Crystal record: Be8Er3Mn2Rh (Immm)

The starting structure is that of Lu3Rh3Ga8 (Immm), with Lu replaced by Er, the Rh on one of its sites replaced by Mn, and Ga replaced by Be.

Method
VASP relaxed the atoms and the lattice in PBE, with PBE PAW potentials (Be, Mn_pv, Rh_pv, Er_3), a 520 eV cutoff, Gaussian smearing of 0.1 eV and 7×3×2 k-points along the computed cell's own vectors. The spins are collinear and spin–orbit coupling is left out, so no moment has an orbital part. An atom's moment is the part within a sphere round it, so the atoms' moments needn't add up to the cell's. In a test, such moments on V to Ni lay typically 0.2 to 0.4 μB from measured ordered moments. In a test, a search of spin orders like the one below ended with antiparallel spins for three in four known antiferromagnets, and with parallel ones for seven in eight ferromagnets.

Computing times, on virtual CPUs of a shared server
Method | k-points | Work | Runs | Total CPU time
PBE (VASP) | 7×3×2 | 1 cell of 28 atoms, relaxed | 12 | 9 h
A total includes any relaxation, mostly from another method's geometry, and further runs for band edges, spin states, other properties or references, whose cells and meshes can differ.

The 4f electrons of Er are frozen in the core, as in Er³⁺, so no computed moment includes theirs. By Hund's rules the free ion has 9 μB, from spin and orbit together, and a crystal's field can lower that. The PBE formation energy is against the pure elements, each relaxed by the same method, and has no fitted corrections. In a test on known compounds, such values lay typically 0.05 eV per atom from measured enthalpies, and over 0.18 in one case of ten. It doesn't show whether the crystal is stable against other compounds.

Results
Property | Method and value
Net spin moment of the 28-atom cell, without the 4f electrons of Er | PBE gives 0.00 μB
Formation energy | PBE gives −0.089 eV/atom
Volume | PBE gives 13.72 Å³ per atom

In PBE the state given has antiparallel spins that cancel, and no gap or one of under 0.1 eV. Its spins started with sizes of 4 μB on Mn. The cell was doubled to hold this order. The crystal was first relaxed from a start with parallel spins, and two other patterns of signs were then tried at that geometry. The lower lay 25 meV per atom of Mn below the first state, so it was relaxed in its turn and is the one given. The first had parallel spins, with a net moment of 10.24 μB for this cell. An order that wasn't tried may lie lower. The relaxation kept the symmetry of the atoms and their starting spins. Any distortions of under 0.02 Å were then averaged out.

Structure
The crystal is orthorhombic (Immm). Its 28-atom cell in extended XYZ format, in Å:
28
Lattice="3.8518 0 0 0 8.3251 0 0 0 11.9772" pbc="T T T"
Be 0 2.294 4.447
Be 0 6.031 7.53
Be 0 6.031 4.447
Be 0 2.294 7.53
Be 1.926 7.065 8.007
Be 1.926 1.26 3.97
Be 1.926 1.26 8.007
Be 1.926 7.065 3.97
Be 1.926 6.456 10.436
Be 1.926 1.869 1.541
Be 1.926 1.869 10.436
Be 1.926 6.456 1.541
Be 0 2.902 2.018
Be 0 5.423 9.959
Be 0 5.423 2.018
Be 0 2.902 9.959
Mn 1.926 5.928 5.989
Mn 1.926 2.397 5.989
Mn 0 1.765 0
Mn 0 6.56 0
Rh 1.926 0 0
Rh 0 4.163 5.989
Er 0 0 5.989
Er 0 0 2.375
Er 0 0 9.602
Er 1.926 4.163 0
Er 1.926 4.163 8.364
Er 1.926 4.163 3.613

Spin moments in μB, without the 4f electrons of Er, in the same order of atoms:
PBE: −0.06 −0.06 −0.06 −0.06 −0.05 −0.05 −0.05 −0.05 0.06 0.06 0.06 0.06 0.05 0.05 0.05 0.05 2.68 2.68 −2.68 −2.68 −0.24 0.24 −0.08 0.07 0.07 0.08 −0.07 −0.07